Computed properties of KAgMgS2 (P2/c)

This crystal was derived from KAgCdS2 (P2/c) by replacing Cd by Mg.

How was it computed?
Our DFT code relaxed the cell in r2SCAN, with our DFT code's soft PAW datasets, plane waves to 500 eV, Gaussian smearing of 0.02 eV. That geometry also served for the hybrid HSE06 (Quantum ESPRESSO). A copy was also relaxed with PBEsol (our DFT code).

Computing times, on virtual CPUs of a shared AMD EPYC server
Method | k-points | One run
r2SCAN (our DFT code) | 4×5×4 | 56 s on 1 CPU
PBEsol (our DFT code) | 4×5×4 | 53 s on 1 CPU
mTASK (VASP) | 4×5×4 | not given
HSE06 (Quantum ESPRESSO) | 2×3×2 | not given
DD-RSH-CAM (our DFT code) | 2×3×2 | 67 s on 1 CPU
One run is the wall time to compute the 10-atom cell from scratch, at fixed geometry with those k-points, plus any analysis of its bands, orbitals and charges, which differs between methods. One run of DD-RSH-CAM (our DFT code) leaves out the run for its permittivity.

The formation energy's elemental references include the S8 molecule.

Where are the atoms?
data_KAgMgS2
_symmetry_space_group_name_H-M 'P2/c'
_symmetry_Int_Tables_number 13
_cell_length_a 7.182
_cell_length_b 5.925
_cell_length_c 6.268
_cell_angle_alpha 90
_cell_angle_beta 107.36
_cell_angle_gamma 90
loop_
_atom_site_label
_atom_site_fract_x
_atom_site_fract_y
_atom_site_fract_z
S1 0.2781 0.1956 0.9252
K1 0 0.2595 0.25
Ag1 0.5 0.5 0
Mg1 0.5 0.0029 0.75

What is known of its stability?
At 0 K, r2SCAN finds no imaginary vibration at the zone centre, though the machine-learned potential SevenNet-l3i5 finds almost no stiffness against one strain.

What does the calculation predict?
Property | Method and value
Band gap (eV) | r2SCAN gives 2.71, HSE06 gives 3.24, PBEsol gives 2.34
Formation energy (eV/atom) | r2SCAN gives −1.156, PBEsol gives −0.983
Volume per atom (Å³) | r2SCAN gives 25.46, PBEsol gives 24.57
Mean static permittivity | r2SCAN gives 11.0, PBEsol gives 11.1

In r2SCAN the gap is direct; the valence edge is mainly S p and Ag d; the conduction edge is mainly K s and S s. mTASK in the program VASP disagrees on the band gap, giving 4.27 eV. The hybrid DD-RSH-CAM in our DFT code disagrees on the band gap, giving 4.17 eV. r2SCAN+D4+SOC in our DFT code has no result, as its dispersion term jumps near this geometry.